Triclinic Cu2GaAlOSe3 from first principles

Cu2GaAlOSe3 was derived from Cu2InAlSSe3 (P1) by replacing S by O, then replacing In by Ga.

r2SCAN: meta-GGA DFT (our DFT code), gave the structure
G0W0@HSE06: many-body GW (VASP), at the r2SCAN geometry
PBEsol: plane-wave DFT (our DFT code), relaxed for itself

Computing times, on virtual CPUs of a shared AMD EPYC server
Method | k-points | One run
r2SCAN (our DFT code) | 6×6×5 | 2.4 min on 1 CPU
PBEsol (our DFT code) | 6×6×5 | 93 s on 1 CPU
r2SCAN+D3(BJ)-ATM (our DFT code) | 6×6×5 | 2.2 min on 1 CPU
r2SCANh (our DFT code) | 3×3×3 | 1.7 min on 1 CPU
HSE06 (VASP) | 3×3×3 | not given
G0W0@HSE06 (VASP) | 3×3×2 | not given
evGW0@r2SCAN (VASP) | 3×3×2 | not given
One run is the wall time to compute the 8-atom cell from scratch, at fixed geometry with those k-points, plus any analysis of its bands, orbitals and charges, which differs between methods. Semilocal runs correct the energies, forces and stresses of r2SCANh (our DFT code) for a coarse k-mesh, and a single run's time leaves them out.

The G0W0@HSE06 gap is rough, as its basis and k-mesh aren't fully converged.

Method | Band gap (eV) | Formation energy (eV/atom) | Volume per atom (Å³) | Bulk modulus (GPa)
r2SCAN | 0.44 | −0.847 | 18.59 | n/a
G0W0@HSE06 | 1.33 | n/a | n/a | n/a
PBEsol | 0.05 | −0.715 | 18.23 | 74

In r2SCAN the gap is direct; the valence edge is mainly Cu d and Se p. The self-consistent evGW0@r2SCAN in the program VASP gives a band gap of 0.95 eV. The machine-learned potential SevenNet-0 disagrees on the bulk modulus, giving 31 GPa. The hybrid HSE06 in our DFT code has no result, as it relaxes the crystal to another structure.

At 0 K, r2SCAN finds no imaginary vibration at the zone centre.

{"space_group": "P1 (No. 1)", "abc_angstrom": [5.302, 5.41, 6.38], "angles": [65.01, 66.31, 89.91], "sites": [["Al", "1a", 0.458, 0.4594, 0.9809], ["O", "1a", 0.358, 0.4078, 0.7649], ["Cu", "1a", 0.0413, 0.0251, 0.9793], ["Cu", "1a", 0.67, 0.2378, 0.5502], ["Se", "1a", 0.6142, 0.107, 0.2542], ["Se", "1a", 0.0969, 0.5938, 0.2641], ["Se", "1a", 0.8512, 0.8429, 0.767], ["Ga", "1a", 0.2516, 0.6921, 0.5299]]}